Relaxed structures: NaLaHf2O6

One point defect at a time was put into NaLaHf2O6: La-on-Hf antisite; F interstitial. The perfect cell has 30 atoms. Its lattice was held, and the atoms relaxed.

NaLaHf2O6 (Imm2), relaxed in HSE06:
{"group": "Imm2", "cell": {"a": 5.772, "b": 8.051, "c": 5.715}, "sites": [["Hf", "4d", 0, 0.248, 0.002], ["La", "2b", 0, 0.5, 0.5196], ["Na", "2a", 0, 0, 0.489], ["O", "2a", 0, 0, 0.9122], ["O", "2b", 0, 0.5, 0.1068], ["O", "8e", 0.2416, 0.3031, 0.7421]]}

A neutral La-on-Hf antisite in NaLaHf2O6 (Imm2), 30-atom cell, spin-polarized, relaxed in HSE06:
30
Lattice="-5.7717 0 0 0 -8.0506 0 2.8859 4.0253 8.5731" pbc="T T T"
Hf 0.003 -2.042 0.015
Hf -5.699 -6.07 0.056
Na -2.771 -4.105 0.069
O -0.045 -0.012 0.439
O -4.223 -5.547 1.252
O -1.294 -5.618 1.431
O -1.398 -2.48 1.399
O -4.416 -2.515 1.507
O -2.867 -0.16 2
La -0.034 -4.093 2.758
Hf -2.859 -2.065 2.777
Na 0.078 -0.222 2.761
La -2.909 -6.155 3.019
O -2.546 -3.925 3.477
O 0.638 1.773 3.861
O -4.292 -1.619 4.225
O -1.452 -1.378 4.237
O 0.001 -3.986 5.205
O -2.003 1.75 5.295
Hf -0.021 -1.984 5.589
Hf 0.033 1.989 5.74
Na -2.793 -4.039 5.847
La -2.983 -0.391 5.845
O 0.28 0.02 6.169
O -1.489 -2.278 6.995
O 1.446 -2.309 7.095
O 1.458 2.469 7.129
O -1.306 2.478 7.285
O -2.883 0.007 8.045
La 0.147 -3.908 8.356

A neutral La-on-Hf antisite in NaLaHf2O6 (Imm2), 30-atom cell, spin-polarized, relaxed in PBEsol:
30
Lattice="-5.75 0 0 0 -8.0155 0 2.875 4.0078 8.5542" pbc="T T T"
Hf -5.676 -6.041 0.031
Na -2.811 -4.023 0.053
O -0.128 0 0.462
O -4.283 -5.428 1.304
O -1.341 -5.552 1.37
O -1.416 -2.432 1.375
O -4.436 -2.519 1.56
O -2.943 -0.155 2.006
La -0.057 -4.07 2.762
Hf -2.856 -2.055 2.776
Na 0.087 -0.235 2.774
La -2.898 -6.127 2.99
O -2.543 -3.911 3.482
O 0.651 1.769 3.857
O -4.288 -1.604 4.221
O -1.46 -1.413 4.24
O -1.98 1.652 5.112
O -0.046 -3.984 5.218
Hf -0.021 -1.981 5.595
Hf -0.04 1.969 5.727
Na -2.725 -4.075 5.832
La -3.001 -0.305 5.802
O 0.249 0.008 6.176
O 1.512 -2.306 7.03
O 1.541 2.404 7.038
O -1.401 -2.304 7.067
O -1.173 2.479 7.432
O -2.826 0.012 8.015
La 0.234 -3.929 8.314
Hf -2.825 1.996 8.545

A neutral La-on-Hf antisite in NaLaHf2O6 (Imm2), 30-atom cell, spin-polarized, relaxed in r2SCAN:
30
Lattice="-5.7675 0 0 0 -8.0448 0 2.8838 4.0224 8.5809" pbc="T T T"
Hf -5.696 -6.067 0.045
Hf -5.754 -2.034 0.008
Na -2.792 -4.073 0.065
O -0.074 -0.009 0.45
O -4.231 -5.523 1.262
O -1.312 -5.602 1.408
O -1.425 -2.464 1.375
O -4.433 -2.513 1.533
O -2.921 -0.161 2.004
La -0.041 -4.086 2.77
Hf -2.859 -2.063 2.785
Na 0.109 -0.242 2.763
La -2.899 -6.157 3.024
O -2.561 -3.918 3.491
O 0.627 1.758 3.865
O -4.29 -1.608 4.234
O -1.439 -1.383 4.225
O -0.018 -3.987 5.225
O -1.995 1.747 5.233
Hf -0.02 -1.98 5.601
Hf 0.017 1.984 5.749
La -2.978 -0.351 5.843
Na -2.763 -4.057 5.855
O 0.249 0.017 6.195
O -1.476 -2.288 7.016
O 1.467 -2.309 7.085
O 1.513 2.445 7.085
O -1.243 2.46 7.372
O -2.865 0.007 8.056
La 0.17 -3.916 8.363

A neutral F interstitial in NaLaHf2O6 (Imm2), 30-atom cell, spin-polarized, relaxed in HSE06:
31
Lattice="-5.7717 0 0 0 -8.0506 0 2.8859 4.0253 8.5731" pbc="T T T"
Hf -0.049 -6.011 0.006
O -5.304 -4.079 0.06
Na -3.001 -4.135 0.129
La -3.064 -0.006 0.194
O -0.413 -0.026 0.327
O -1.641 -5.694 1.298
O -4.329 -1.764 1.298
O -1.422 -2.504 1.496
O -4.556 -6.35 1.656
O -2.542 -0.054 2.716
La -0.1 -4.115 2.818
Hf -2.981 -2.095 2.816
Hf -2.922 -6.086 2.914
O -3.458 -4.089 2.934
Na -0.073 -0.009 2.923
O -1.211 -5.89 4.087
O 1.296 -1.605 4.16
O -1.694 -2.24 4.421
O -4.034 1.6 4.623
O 0.249 -4.037 5.192
La -2.87 -0.256 5.544
Na -2.974 -4.032 5.714
Hf -0.021 -2.08 5.684
O -0.555 -0.036 5.679
Hf 0.022 2.019 5.755
O 1.675 -1.958 6.894
O -1.47 2.364 7.115
F 1.368 0.735 7.2
O -1.244 -2.42 7.364
O 1.392 3.022 7.365
Hf 2.785 1.93 8.501

A neutral F interstitial in NaLaHf2O6 (Imm2), 30-atom cell, spin-polarized, relaxed in PBEsol:
31
Lattice="-5.75 0 0 0 -8.0155 0 2.875 4.0078 8.5542" pbc="T T T"
Hf -0.059 -5.992 0.004
O -5.289 -4.058 0.073
Na -3.003 -4.114 0.13
La -3.076 -0.005 0.201
O -0.342 -0.022 0.35
O -1.649 -5.668 1.286
O -4.322 -1.773 1.298
O -1.422 -2.491 1.492
O -4.554 -6.305 1.671
O -2.532 -0.053 2.688
La -0.095 -4.101 2.782
Hf -2.973 -2.086 2.812
Hf -2.901 -6.062 2.919
O -3.448 -4.074 2.937
Na -0.078 -0.014 2.91
O -1.191 -5.871 4.068
O 1.296 -1.575 4.154
O -1.693 -2.225 4.418
O -3.996 1.593 4.631
O 0.256 -4.018 5.152
La -2.848 -0.261 5.545
Na -2.959 -4.023 5.698
Hf -0.017 -2.073 5.667
O -0.542 -0.03 5.668
Hf 0.036 2.017 5.75
O 1.675 -1.969 6.871
O -1.479 2.361 7.09
F 1.366 0.721 7.194
O 1.335 2.999 7.341
O -1.231 -2.393 7.352
Hf 2.755 1.93 8.472

A neutral F interstitial in NaLaHf2O6 (Imm2), 30-atom cell, spin-polarized, relaxed in r2SCAN:
31
Lattice="-5.7675 0 0 0 -8.0448 0 2.8838 4.0224 8.5809" pbc="T T T"
Hf -0.059 -6.007 0.009
O -5.302 -4.076 0.023
Na -3.008 -4.114 0.149
La -3.076 -0.002 0.193
O -0.35 -0.025 0.345
O -1.657 -5.691 1.286
O -4.336 -1.795 1.303
O -1.434 -2.5 1.482
O -4.566 -6.325 1.672
O -2.538 -0.053 2.704
La -0.093 -4.099 2.818
Hf -2.979 -2.089 2.822
Hf -2.912 -6.082 2.925
O -3.439 -4.087 2.95
Na -0.076 -0.004 2.935
O -1.198 -5.897 4.085
O 1.294 -1.601 4.162
O -1.686 -2.243 4.42
O -4.018 1.601 4.637
O 0.256 -4.036 5.193
La -2.855 -0.253 5.577
Na -2.971 -4.032 5.718
Hf -0.017 -2.08 5.689
O -0.538 -0.036 5.675
Hf 0.032 2.018 5.766
O 1.669 -1.979 6.905
O -1.483 2.357 7.105
F 1.34 0.733 7.221
O -1.252 -2.409 7.361
O 1.375 3.02 7.363
Hf 2.77 1.929 8.501
